Crystal record: RbBaRhF6 (F-43m)

The starting structure is a calculated one, made by putting other elements into a structure from the Materials Project or the Crystallography Open Database and relaxing it with the learned potential PET-OMat.

How was it computed?
We optimised the atoms and lattice with plane-wave HSE06 in our DFT code, keeping the symmetry. For comparison we relaxed it with the machine-learned potential SevenNet-0, PBEsol (our DFT code) and SOGGA11 (VASP).

Computing times, on virtual CPUs of a shared AMD EPYC server
Method | k-points | One run
HSE06 (our DFT code) | 5×5×5 | 55 s on 2 CPUs
HSE06 (VASP) | 2×2×2 | not given
PBEsol (our DFT code) | 5×5×5 | 18 s on 1 CPU
r2SCAN (our DFT code) | 5×5×5 | 27 s on 1 CPU
SOGGA11 (VASP) | 5×5×5 | not given
rSCAN (Quantum ESPRESSO) | 5×5×5 | not given
HSE12 (our DFT code) | 3×3×3 | 33 s on 1 CPU
SevenNet-0 | n/a | under 1 s on 1 CPU
PBEsol+DMFT (w2dynamics) | 6×6×6 | not given
One run is the wall time to compute the 9-atom cell from scratch, at fixed geometry with those k-points, plus any analysis of its bands, orbitals and charges, which differs between methods. Semilocal runs correct the energies, forces and stresses of HSE06 (VASP) for a coarse k-mesh, and a single run's time leaves them out. DMFT's k-points and times are for primitive cells, which can have fewer atoms, and one run covers its bands and all the iterations of its loop.

SOGGA11 is a GGA of the Minnesota family, which keeps the gradient expansion to second order and was otherwise fitted to molecules.

Where are the atoms?
{"space_group": "F-43m (No. 216)", "abc_angstrom": [8.345, 8.345, 8.345], "angles": [90, 90, 90], "sites": [["F", "24g", 0.0148, 0.25, 0.75], ["Rb", "4a", 0, 0, 0], ["Rh", "4d", 0.25, 0.25, 0.75], ["Ba", "4b", 0, 0, 0.5]]}

Rh has 6 F at 1.96 Å.

What is known of its stability?
At 0 K, PBEsol finds no imaginary vibration at the zone centre, though SOGGA11 finds it unstable, with imaginary vibration at the zone centre (down to 71i cm⁻¹).

What does the calculation predict?
Property | Method and value
Formation energy (eV/atom) | HSE06 gives −2.848, SevenNet-0 gives −2.634, PBEsol gives −2.657, SOGGA11 gives −2.462
Mean static permittivity | PBEsol gives 14.4
Bulk modulus (GPa) | SevenNet-0 gives 37, PBEsol gives 41
Mean electronic permittivity | PBEsol gives 2.69, SOGGA11 gives 2.11
Shear modulus (GPa) | SevenNet-0 gives 15, PBEsol gives 19